Monoclinic Hg2MoWO8 from first principles

Hg2MoWO8 was derived from HgWO4 (C2/c) by replacing 50% of the W by Mo in an ordered pattern.

How was it computed?
Structure relaxed by r2SCAN in our DFT code. Also run on that structure: the hybrid HSE06 (Quantum ESPRESSO). Relaxed separately: PBEsol (our DFT code).

Computing times, on virtual CPUs of a shared AMD EPYC server
Method | k-points | One run
r2SCAN (our DFT code) | 5×5×5 | 94 s on 1 CPU
PBEsol (our DFT code) | 5×5×5 | 52 s on 1 CPU
r2SCAN+D3(BJ) (our DFT code) | 5×5×5 | 48 s on 1 CPU
TASK (VASP) | 5×5×5 | not given
HSE06 (Quantum ESPRESSO) | 3×3×3 | not given
r2SCANh (our DFT code) | 3×3×3 | 83 s on 1 CPU
HSE06+BSE (VASP) | 5×5×5 | not given
One run is the wall time to compute the 12-atom cell from scratch, at fixed geometry with those k-points, plus any analysis of its bands, orbitals and charges, which differs between methods. The time of a method with +BSE in its name includes its semilocal bands and screening, but not the run whose gap it borrows.

The HSE06 k-mesh misses a band edge, which was reached by a step of 0.28 eV along the r2SCAN bands. Spin-orbit coupling is left out of the properties listed below, though the crystal holds Hg and W.

Where are the atoms?
The crystal is monoclinic (C2). Its primitive cell in POSCAR format:
Hg2MoWO8
1.0
5.6639 -3.0513 0.049
5.6639 3.0513 0.049
-1.9774 0 4.7479
O Mo W Hg
8 1 1 2
Direct
0.0061 0.1872 0.0304
0.9935 0.8108 0.9666
0.8128 0.9939 0.4696
0.1892 0.0065 0.5334
0.7513 0.4773 0.4696
0.2509 0.521 0.5262
0.5227 0.2487 0.0304
0.479 0.7491 0.9738
0.8092 0.1908 0.25
0.1878 0.8122 0.75
0.9985 0.501 0.0019
0.499 0.0015 0.4981

What does the calculation predict?
Band gap (eV): r2SCAN gives 2.57, HSE06 gives 3.47, PBEsol gives 2.14
Formation energy (eV/atom): r2SCAN gives −1.642, PBEsol gives −1.540
Volume per atom (Å³): r2SCAN gives 13.73, PBEsol gives 13.58
Mean static permittivity: r2SCAN gives 11.9, PBEsol gives 13.2

In r2SCAN the gap is indirect; the valence edge is mainly O p. Excitons were added by the Bethe-Salpeter equation (HSE06+BSE, in VASP), on r2SCAN bands moved rigidly to the gap of HSE06. In tests, such excitons' binding energies lay 10 to 90% above those of published calculations. The ions are held still. In a polar crystal their screening weakens the real binding, at times severalfold if it is well under 1 eV. The equation's k-mesh and limited bands can put its refractive index 5% off, or 10% near the absorption edge. HSE06's gap is often 1 to 3 eV too narrow in a wide-gap crystal, and about 1 eV in a thin film, which puts the excitons too low by as much, and an index up to 15% too high. In HSE06+BSE, the lowest direct exciton's binding energy is 0.67 eV and the mean refractive index at 589 nm is 2.35. The binding energy counts from the smallest direct gap, and that exciton is dark or weak.

What is known of its stability?
At 0 K, r2SCAN finds no imaginary vibration at the zone centre.